Relaxed structures: CoSi2

Films of CoSi2 with (111) faces were cut to different thicknesses. Each has the bulk's composition, and bare surfaces. The in-plane lattice was held at the bulk's, and all atoms relaxed.

The (111) surface of CoSi2 (Fm-3m), 9.2 Å film, relaxed in LDA (VASP):
9
Lattice="3.7381 0 0 -1.869 3.2373 0 0 0 20.6304" pbc="T T F"
Si 0 0 6.575
Co 1.869 1.079 7.236
Si 0 2.158 8.022
Si 1.869 1.079 9.524
Co 0 2.158 10.315
Si 0 0 11.106
Si 0 2.158 12.608
Co 0 0 13.394
Si 1.869 1.079 14.056

The (111) surface of CoSi2 (Fm-3m), 12.2 Å film, relaxed in LDA (VASP):
12
Lattice="3.7381 0 0 -1.869 3.2373 0 0 0 23.6825" pbc="T T F"
Si 0 0 6.632
Co 1.869 1.079 7.29
Si 0 2.158 8.039
Si 1.869 1.079 9.564
Co 0 2.158 10.333
Si 0 0 11.057
Si 0 2.158 12.625
Co 0 0 13.349
Si 1.869 1.079 14.119
Si 0 0 15.643
Co 1.869 1.079 16.393
Si 0 2.158 17.05

The (111) surface of CoSi2 (Fm-3m), 15.3 Å film, relaxed in LDA (VASP):
15
Lattice="3.7381 0 0 -1.869 3.2373 0 0 0 26.7347" pbc="T T F"
Si 0 0 6.598
Co 1.869 1.079 7.26
Si 0 2.158 8.037
Si 1.869 1.079 9.539
Co 0 2.158 10.327
Si 0 0 11.073
Si 0 2.158 12.616
Co 0 0 13.367
Si 1.869 1.079 14.119
Si 0 0 15.661
Co 1.869 1.079 16.408
Si 0 2.158 17.196
Si 1.869 1.079 18.697
Co 0 2.158 19.474
Si 0 0 20.137

The (111) surface of CoSi2 (Fm-3m), 18.3 Å film, relaxed in LDA (VASP):
18
Lattice="3.7381 0 0 -1.869 3.2373 0 0 0 29.7868" pbc="T T F"
Si 0 0 6.596
Co 1.869 1.079 7.26
Si 0 2.158 8.031
Si 1.869 1.079 9.54
Co 0 2.158 10.323
Si 0 0 11.079
Si 0 2.158 12.61
Co 0 0 13.373
Si 1.869 1.079 14.123
Si 0 0 15.663
Co 1.869 1.079 16.414
Si 0 2.158 17.176
Si 1.869 1.079 18.708
Co 0 2.158 19.464
Si 0 0 20.247
Si 0 2.158 21.756
Co 0 0 22.527
Si 1.869 1.079 23.191
